Crystal record: TaAlSi (Pmn21)

TaAlSi was derived from TaAl2 (Pnma) by making a 2 + 2 superlattice of Al and Si (100) planes ({110} on the underlying cubic axes).

How was it computed?
VASP relaxed the cell in r2SCAN, with PBE PAW potentials (Al, Si, Ta_pv), a 450 eV cutoff, Gaussian smearing of 0.1 eV. That geometry also served for the hybrid HSE06 (VASP). A copy was also relaxed with PBEsol (GPAW) and the machine-learned potential PET-OMat-S.

Computing times, on virtual CPUs of a shared Intel Xeon server
Method | k-points | One run
r2SCAN (VASP) | 9×6×4 | not given
r2SCAN (GPAW) | 9×6×4 | 3.8 min on 8 CPUs
PBEsol (GPAW) | 9×6×4 | 2.4 min on 4 CPUs
TM (VASP) | 9×6×4 | not given
LAK (VASP) | 9×6×4 | not given
HSE06 (VASP) | 8×6×4 | not given
sX-LDA (VASP) | 8×6×4 | not given
PET-OMat-S | n/a | under 1 s on 1 CPU
One run is the wall time to compute the 12-atom cell from scratch, at fixed geometry with those k-points, plus any analysis of its bands, orbitals and charges, which differs between methods. HSE06 (VASP) takes its exact exchange from every second k-point along each axis. sX-LDA (VASP) takes its exact exchange from every second k-point along each axis.

HSE06 tends to make a metal's bands too wide and its moments too large, so a GGA is often nearer to measurement. The density of states is a broadened average over interpolated bands, and can be 20% or more from the value at the Fermi level itself.

Where are the atoms?
{"space_group": "Pmn21 (No. 31)", "abc_angstrom": [3.677, 5.78, 8.642], "angles": [90, 90, 90], "sites": [["Si", "2a", 0, 0.8607, 0.5657], ["Al", "2a", 0, 0.3888, 0.9376], ["Si", "2a", 0, 0.9069, 0.2017], ["Al", "2a", 0, 0.3894, 0.2902], ["Ta", "2a", 0, 0.9191, 0.8868], ["Ta", "2a", 0, 0.3855, 0.6181]]}

What does the calculation predict?
Method | Formation energy (eV/atom) | Volume per atom (Å³) | Bulk modulus (GPa) | Density of states within 0.4 eV of E_F (states/eV per atom)
r2SCAN | −0.241 | 15.30 | n/a | 0.30
HSE06 | n/a | n/a | n/a | 0.23
PBEsol | −0.278 | 15.22 | n/a | 0.36
PET-OMat-S | −0.244 | 15.53 | 148 | n/a

It has no band gap in r2SCAN, and the states at the Fermi level are mainly Ta d. It has none in HSE06 or sX-LDA either.

What is known of its stability?
At 0 K, PET-OMat-S finds no imaginary vibration in a supercell of 48 atoms.